Tetragonal Ni2PdAl from first principles

This crystal was modelled from Pt3Al (Pm-3m) by replacing 33.3% of the Pt by Pd in an ordered pattern, then replacing Pt by Ni.

Structure relaxed by PBEsol in the program VASP. Relaxed separately: the machine-learned potential SevenNet-0 and r2SCAN (VASP).

Computing times, on virtual CPUs of a shared Intel Xeon server
Method | k-points | One run
PBEsol (VASP) | 9×9×9 | 51 s on 1 CPU
r2SCAN (VASP) | 9×9×9 | 4.2 min on 1 CPU
OFR2 (VASP) | 9×9×9 | 3.4 min on 1 CPU
SevenNet-0 | n/a | under 1 s on 1 CPU
One run is the wall time to compute the 4-atom cell from scratch, at fixed geometry with those k-points, plus any analysis of its bands, orbitals and charges, which differs between methods.

The density of states is a broadened average over interpolated bands, and can be 20% or more from the value at the Fermi level itself. The spins were started parallel, and another order may lie lower.

Property | Method and value
Formation energy (eV/atom) | PBEsol gives −0.483, SevenNet-0 gives −0.483, r2SCAN gives −0.463
Spin moment per atom (μB) | PBEsol gives 0.16, r2SCAN gives 0.21
Volume per atom (Å³) | PBEsol gives 12.07, SevenNet-0 gives 12.46, r2SCAN gives 12.22
Bulk modulus (GPa) | SevenNet-0 gives 158, r2SCAN gives 193
Density of states at E_F (states/eV per atom) | PBEsol gives 0.90, r2SCAN gives 0.62
Shear modulus (GPa) | SevenNet-0 gives 58, r2SCAN gives 88

It has no band gap in PBEsol, and the states at the Fermi level are mainly Ni d. The force field EAM disagrees on the volume per atom, giving 13.54 Å³. LDA in the program GPAW disagrees on the spin moment per atom, giving 0.00 μB. RPA@PBEsol in the program VASP has no result, as its orbitals don't keep the cell's spin state.

At 0 K, PBEsol finds no imaginary vibration at the zone centre.

The crystal is tetragonal (P4/mmm). Its primitive cell in extended XYZ format, in Å:
4
Lattice="0 0 3.6156 3.6156 0 0 0 3.694 0" pbc="T T T"
Al 0 0 0
Ni 0 1.847 1.808
Ni 1.808 1.847 0
Pd 1.808 0 1.808